Computed properties of NaMgPO3 (Cmcm)

NaMgPO3 was built from NaMgBO3 (C2/c) by replacing B by P.

Method
The geometry is from r2SCAN (our DFT code, 500 eV cutoff) under symmetry constraints. Values from PBEsol (our DFT code) and the machine-learned potential MACE-MPA-0 follow a separate relaxation.

Computing times, on virtual CPUs of a shared Intel Xeon (Granite Rapids) server
Method | k-points | One run
r2SCAN (our DFT code) | 8×8×6 | 3.2 min on 2 CPUs
r2SCAN (VASP) | 8×8×6 | not given
PBEsol (our DFT code) | 8×8×6 | 2.2 min on 1 CPU
HSE06+D3(BJ)-ATM (our DFT code) | 5×5×4 | 92 s on 6 CPUs
MACE-MPA-0 | n/a | under 1 s on 1 CPU
One run is the wall time to compute the 12-atom cell from scratch, at fixed geometry with those k-points, plus any analysis of its bands, orbitals and charges, which differs between methods.

A machine-learned potential finds that this structure, once disturbed, distorts and gains at least 516 meV per atom. The density of states is a broadened average over interpolated bands, and can be 20% or more from the value at the Fermi level itself. The orbitals' densities at the program's own Fermi level add up to more than the r2SCAN density of states. Two such values in three are over 10% too low, and some by half. The formation energy's elemental references include orthorhombic P.

Structure
data_NaMgPO3
_symmetry_space_group_name_H-M 'Cmcm'
_symmetry_Int_Tables_number 63
_cell_length_a 5.392
_cell_length_b 9.663
_cell_length_c 5.874
_cell_angle_alpha 90
_cell_angle_beta 90
_cell_angle_gamma 90
loop_
_atom_site_label
_atom_site_fract_x
_atom_site_fract_y
_atom_site_fract_z
P1 0 0.6717 0.25
O1 0.2537 0.0772 0.25
O2 0 0.1596 0.75
Na1 0 0.3479 0.25
Mg1 0 0 0

Properties
Formation energy (eV/atom): r2SCAN gives −1.721, PBEsol gives −1.658, MACE-MPA-0 gives −1.848
Volume per atom (Å³): r2SCAN gives 12.75, PBEsol gives 12.89, MACE-MPA-0 gives 12.77
Density of states within 0.4 eV of E_F (states/eV per atom): r2SCAN gives 0.62, PBEsol gives 0.60
Highest phonon at Γ (cm⁻¹): PBEsol gives 768, MACE-MPA-0 gives 794

It has no band gap in r2SCAN, and the states at the Fermi level are mainly P p and O p.

Stability
At 0 K, PBEsol finds it unstable, with imaginary vibration at the zone centre (down to 810i cm⁻¹).